LuCrB4 (Pbam)

The starting structure is Materials Project mp-1190663.

Method
VASP relaxed the atoms and the lattice in PBE, with PBE PAW potentials (B, Cr_pv, Lu_3), a 520 eV cutoff, Gaussian smearing of 0.1 eV and 5×3×8 k-points along the computed cell's own vectors. The spins are collinear and spin–orbit coupling is left out, so no moment has an orbital part. An atom's moment is the part within a sphere round it, so the atoms' moments needn't add up to the cell's. In a test, such moments on V to Ni lay typically 0.2 to 0.4 μB from measured ordered moments. In a test, a search of spin orders like the one below ended with antiparallel spins for three in four known antiferromagnets, and with parallel ones for seven in eight ferromagnets.

Computing times, on virtual CPUs of a shared Intel Xeon server
Method | k-points | Work | Runs | Total CPU time
PBE (VASP) | 5×3×8 | 1 cell of 24 atoms, relaxed | 7 | 4.3 h
A total includes any relaxation, mostly from another method's geometry, and further runs for band edges, spin states, other properties or references, whose cells and meshes can differ.

The PBE formation energy is against the pure elements, each relaxed by the same method, and has no fitted corrections. In a test on known compounds, such values lay typically 0.05 eV per atom from measured enthalpies, and over 0.18 in one case of ten. It doesn't show whether the crystal is stable against other compounds.

Structure
The crystal is orthorhombic (Pbam). Its 24-atom cell in extended XYZ format, in Å:
24
Lattice="5.8761 0 0 0 11.3475 0 0 0 3.384" pbc="T T T"
B 4.606 2.098 1.692
B 1.27 9.25 1.692
B 1.668 3.576 1.692
B 4.208 7.772 1.692
B 5.08 0.365 1.692
B 0.796 10.982 1.692
B 2.142 5.308 1.692
B 3.735 6.039 1.692
B 5.205 5.134 1.692
B 0.671 6.213 1.692
B 2.267 0.539 1.692
B 3.609 10.808 1.692
B 5.735 3.486 1.692
B 0.141 7.862 1.692
B 2.797 2.188 1.692
B 3.079 9.16 1.692
Cr 3.674 0.923 0
Cr 2.202 10.425 0
Cr 0.736 4.751 0
Cr 5.14 6.597 0
Lu 3.675 3.965 0
Lu 2.201 7.382 0
Lu 0.737 1.708 0
Lu 5.139 9.639 0

Spin moments in μB, in the same order of atoms:
PBE: −0.02 0.02 0.02 −0.02 −0.02 0.02 0.02 −0.02 0.00 0.00 0.00 0.00 0.02 −0.02 −0.02 0.02 0.95 −0.95 −0.95 0.95 0.00 0.00 0.00 0.00

Results
Property | Method and value
Net spin moment of the 24-atom cell | PBE gives 0.00 μB
Formation energy | PBE gives −0.707 eV/atom
Volume | PBE gives 9.40 Å³ per atom

In PBE the state given has antiparallel spins that cancel, and a gap at the computed k-points. Its spins started with sizes of 3 μB on Cr. The crystal was first relaxed from a start with parallel spins, and two other patterns of signs were then tried at that geometry. The lower lay 33 meV per atom of Cr below the first state, so it was relaxed in its turn and is the one given. The first had no atom with a moment of 0.1 μB or more, with a net moment of 0.00 μB for this cell. An order that wasn't tried may lie lower. The relaxation kept the symmetry of the atoms and their starting spins. Any distortions of under 0.02 Å were then averaged out.